Relaxed structures: LaNi2Zn5

Films of LaNi2Zn5 with (010) faces were cut to different thicknesses. Each has the bulk's composition, and bare surfaces. Indices refer to the conventional cell of the ordered crystal (Immm). The in-plane lattice was held at the bulk's, and all atoms relaxed.

LaNi2Zn5 (Immm), relaxed in PBEsol:
{"group": "Immm", "cell": {"a": 3.839, "b": 7.182, "c": 9.18}, "sites": [["La", "2a", 0, 0, 0], ["Ni", "4j", 0, 0.5, 0.259], ["Zn", "2d", 0, 0.5, 0], ["Zn", "8l", 0, 0.1818, 0.3441]]}

LaNi2Zn5 (Immm), relaxed in r2SCAN+rVV10:
{"group": "Immm", "cell": {"a": 3.87, "b": 7.14, "c": 9.267}, "sites": [["La", "2a", 0, 0, 0], ["Ni", "4j", 0, 0.5, 0.2555], ["Zn", "2d", 0, 0.5, 0], ["Zn", "8l", 0, 0.1817, 0.3434]]}

The (010) surface of LaNi2Zn5 (Immm), 3.6 Å film, relaxed in r2SCAN:
8
Lattice="9.3307 0 0 0 3.8942 0 0 0 15.6128" pbc="T T F"
Zn 1.589 1.947 6.563
Zn 7.742 1.947 6.563
Zn 0 0 7.806
Ni 2.438 0 7.806
Ni 6.893 0 7.806
La 4.665 1.947 7.806
Zn 1.589 1.947 9.05
Zn 7.742 1.947 9.05

The (010) surface of LaNi2Zn5 (Immm), 3.6 Å film, relaxed in PBEsol:
8
Lattice="9.1793 0 0 0 3.8388 0 0 0 15.6128" pbc="T T F"
Zn 1.545 1.919 6.559
Zn 7.634 1.919 6.559
Zn 0 0 7.806
Ni 2.44 0 7.806
Ni 6.74 0 7.806
La 4.59 1.919 7.806
Zn 1.545 1.919 9.054
Zn 7.634 1.919 9.054

The (010) surface of LaNi2Zn5 (Immm), 3.6 Å film, relaxed in r2SCAN+rVV10:
8
Lattice="9.2661 0 0 0 3.8696 0 0 0 15.6128" pbc="T T F"
Zn 1.56 1.935 6.564
Zn 7.706 1.935 6.564
Zn 0 0 7.806
Ni 2.428 0 7.806
Ni 6.838 0 7.806
La 4.633 1.935 7.806
Zn 1.56 1.935 9.049
Zn 7.706 1.935 9.049

The (010) surface of LaNi2Zn5 (Immm), 7.2 Å film, relaxed in r2SCAN:
16
Lattice="9.3307 0 0 0 3.8942 0 0 0 19.2058" pbc="T T F"
Zn 1.464 1.947 6.632
Zn 7.867 1.947 6.632
Zn 0 0 7.636
Ni 2.397 0 7.774
Ni 6.933 0 7.774
La 4.665 1.947 7.762
Zn 1.479 1.947 9.188
Zn 7.852 1.947 9.188
Zn 3.186 0 10.017
Zn 6.144 0 10.017
La 0 0 11.444
Ni 2.268 1.947 11.432
Ni 7.063 1.947 11.432
Zn 4.665 1.947 11.57
Zn 3.202 0 12.574
Zn 6.129 0 12.574

The (010) surface of LaNi2Zn5 (Immm), 7.2 Å film, relaxed in PBEsol:
16
Lattice="9.1793 0 0 0 3.8388 0 0 0 19.2058" pbc="T T F"
Zn 1.439 1.919 6.606
Zn 7.74 1.919 6.606
Zn 0 0 7.692
Ni 2.399 0 7.766
Ni 6.781 0 7.766
La 4.59 1.919 7.777
Zn 1.442 1.919 9.179
Zn 7.737 1.919 9.179
Zn 3.148 0 10.027
Zn 6.032 0 10.027
La 0 0 11.428
Ni 2.191 1.919 11.439
Ni 6.988 1.919 11.439
Zn 4.59 1.919 11.514
Zn 3.151 0 12.599
Zn 6.029 0 12.599

The (010) surface of LaNi2Zn5 (Immm), 7.2 Å film, relaxed in r2SCAN+rVV10:
16
Lattice="9.2661 0 0 0 3.8696 0 0 0 19.2058" pbc="T T F"
Zn 1.442 1.935 6.631
Zn 7.824 1.935 6.631
Zn 0 0 7.673
Ni 2.392 0 7.777
Ni 6.874 0 7.777
La 4.633 1.935 7.758
Zn 1.462 1.935 9.187
Zn 7.804 1.935 9.187
Zn 3.171 0 10.019
Zn 6.095 0 10.019
La 0 0 11.448
Ni 2.241 1.935 11.429
Ni 7.025 1.935 11.429
Zn 4.633 1.935 11.532
Zn 3.191 0 12.575
Zn 6.075 0 12.575

The (010) surface of LaNi2Zn5 (Immm), 10.8 Å film, relaxed in r2SCAN:
24
Lattice="9.3307 0 0 0 3.8942 0 0 0 22.7988" pbc="T T F"
Zn 1.458 1.947 6.63
Zn 7.873 1.947 6.63
Zn 0 0 7.625
Ni 2.388 0 7.808
Ni 6.943 0 7.808
La 4.665 1.947 7.817
Zn 1.506 1.947 9.163
Zn 7.825 1.947 9.163
Zn 3.236 0 10.082
Zn 6.095 0 10.082
La 0 0 11.399
Ni 2.304 1.947 11.399
Zn 4.665 1.947 11.399
Ni 7.027 1.947 11.399
Zn 3.236 0 12.717
Zn 6.095 0 12.717
Zn 1.506 1.947 13.636
Zn 7.825 1.947 13.636
Ni 2.388 0 14.99
Ni 6.943 0 14.99
La 4.665 1.947 14.982
Zn 0 0 15.174
Zn 1.458 1.947 16.169
Zn 7.873 1.947 16.169

The (010) surface of LaNi2Zn5 (Immm), 10.8 Å film, relaxed in PBEsol:
24
Lattice="9.1793 0 0 0 3.8388 0 0 0 22.7988" pbc="T T F"
Zn 1.442 1.919 6.6
Zn 7.738 1.919 6.6
Zn 0 0 7.664
Ni 2.389 0 7.793
Ni 6.791 0 7.793
La 4.59 1.919 7.834
Zn 1.447 1.919 9.151
Zn 7.732 1.919 9.151
Zn 3.187 0 10.08
Zn 5.992 0 10.08
La 0 0 11.399
Ni 2.224 1.919 11.399
Zn 4.59 1.919 11.399
Ni 6.955 1.919 11.399
Zn 3.187 0 12.719
Zn 5.992 0 12.719
Zn 1.447 1.919 13.648
Zn 7.732 1.919 13.648
Ni 2.389 0 15.006
Ni 6.791 0 15.006
La 4.59 1.919 14.965
Zn 0 0 15.135
Zn 1.442 1.919 16.199
Zn 7.738 1.919 16.199

The (010) surface of LaNi2Zn5 (Immm), 10.8 Å film, relaxed in r2SCAN+rVV10:
24
Lattice="9.2661 0 0 0 3.8696 0 0 0 22.7988" pbc="T T F"
Zn 1.439 1.935 6.633
Zn 7.827 1.935 6.633
Zn 0 0 7.667
Ni 2.382 0 7.815
Ni 6.884 0 7.815
La 4.633 1.935 7.821
Zn 1.483 1.935 9.165
Zn 7.783 1.935 9.165
Zn 3.218 0 10.086
Zn 6.048 0 10.086
La 0 0 11.399
Ni 2.278 1.935 11.399
Zn 4.633 1.935 11.399
Ni 6.988 1.935 11.399
Zn 3.218 0 12.713
Zn 6.048 0 12.713
Zn 1.483 1.935 13.633
Zn 7.783 1.935 13.633
Ni 2.382 0 14.984
Ni 6.884 0 14.984
La 4.633 1.935 14.978
Zn 0 0 15.132
Zn 1.439 1.935 16.166
Zn 7.827 1.935 16.166
